Computed properties of Cu2MnSnSSe3 (Cm)

Cu2MnSnSSe3 was derived from Cu2CdSnSSe3 (Cm) by replacing Cd by Mn.

Method
Our DFT code relaxed the cell in r2SCAN, with our DFT code's soft PAW datasets, plane waves to 500 eV, Gaussian smearing of 0.1 eV. That geometry also served for PBEsol+SOC (VASP). A copy was also relaxed with PBEsol (our DFT code).

Computing times, on virtual CPUs of a shared AMD EPYC server
Method | k-points | One run
r2SCAN (our DFT code) | 7×7×6 | 1.8 min on 4 CPUs
PBEsol (our DFT code) | 7×7×6 | 2 min on 2 CPUs
PBEsol+SOC (VASP) | 7×7×6 | not given
r2SCAN+rVV10 (our DFT code) | 7×7×6 | 98 s on 4 CPUs
HSE06 (our DFT code) | 7×7×6 | 2 min on 16 CPUs
One run is the wall time to compute the 8-atom cell from scratch, at fixed geometry with those k-points, plus any analysis of its bands, orbitals and charges, which differs between methods.

The formation energy's elemental references include antiferromagnetic fcc Mn and the S8 molecule. The density of states is a broadened average over interpolated bands, and can be 20% or more from the value at the Fermi level itself. Bulk Cu2MnSnSSe3 was computed with parallel spins. At its relaxed geometry under PBEsol, the lower of two antiparallel starts ends within 15 meV per magnetic atom, so the true order is left open.

Structure
The crystal is monoclinic (Cm). Its primitive cell in extended XYZ format, in Å:
8
Lattice="4.0219 -4.0272 -0.007 4.0219 4.0272 -0.007 -3.9953 0 5.6346" pbc="T T T"
S 0.01 0 1.249
Cu 4.036 -2.126 -0.001
Cu 4.036 2.126 -0.001
Se 4.027 0 1.188
Se 2.044 -1.968 4.277
Se 2.044 1.968 4.277
Mn 1.962 0 2.669
Sn 6.085 0 2.734

Stability
At 0 K, r2SCAN finds no imaginary vibration at the zone centre.

Properties
Formation energy (eV/atom): r2SCAN gives −0.525, PBEsol gives −0.302
Spin moment per atom (μB): r2SCAN gives 0.62, PBEsol gives 0.59, PBEsol+SOC gives 0.61
Volume per atom (Å³): r2SCAN gives 22.79, PBEsol gives 21.97
Density of states at E_F (states/eV per atom): r2SCAN gives 0.03, PBEsol gives 0.20, PBEsol+SOC gives 0.11
Highest phonon at Γ (cm⁻¹): r2SCAN gives 306, PBEsol gives 308

It has no band gap in r2SCAN.